Relaxed structures: BaZnIn

In BaZnIn, every Zn atom was replaced by Cu, Cd or Hg. Each began in the structure of BaZnIn, and the atoms and the lattice relaxed within its symmetry.

BaCuIn (C2/m), relaxed in PBEsol (Quantum ESPRESSO):
{"group": "C2/m", "cell": {"a": 11.568, "b": 4.479, "c": 7.578, "beta": 125.3}, "sites": [["Ba", "4i", 0.0773, 0, 0.3075], ["Cu", "4i", 0.1207, 0.5, 0.68], ["In", "4i", 0.2153, 0.5, 0.102]]}

BaCdIn (C2/m), relaxed in PBEsol (Quantum ESPRESSO):
{"group": "C2/m", "cell": {"a": 11.797, "b": 5.159, "c": 8.406, "beta": 133.91}, "sites": [["Ba", "4i", 0.0477, 0, 0.3028], ["Cd", "4i", 0.1639, 0.5, 0.7273], ["In", "4i", 0.1622, 0.5, 0.0997]]}

BaHgIn (C2/m), relaxed in PBEsol (Quantum ESPRESSO):
{"group": "C2/m", "cell": {"a": 11.73, "b": 5.101, "c": 8.293, "beta": 132.31}, "sites": [["Ba", "4i", 0.0449, 0, 0.3068], ["Hg", "4i", 0.1691, 0.5, 0.7246], ["In", "4i", 0.1607, 0.5, 0.0977]]}

BaHgIn (C2/m), held on the lattice of BaZnIn, relaxed in r2SCAN (VASP):
{"group": "C2/m", "cell": {"a": 11.629, "b": 5.035, "c": 8.36, "beta": 133.78}, "sites": [["Ba", "4i", 0.2391, 0.5, 0.6857], ["Hg", "4i", 0.0595, 0, 0.728], ["In", "4i", 0.0678, 0.5, 0.9086]]}

BaHgIn (C2/m), held on the lattice of BaZnIn, relaxed in PBEsol (Quantum ESPRESSO):
{"group": "C2/m", "cell": {"a": 11.39, "b": 4.98, "c": 8.009, "beta": 133.14}, "sites": [["Ba", "4i", 0.2417, 0.5, 0.6779], ["Hg", "4i", 0.0646, 0, 0.7306], ["In", "4i", 0.0751, 0.5, 0.9153]]}
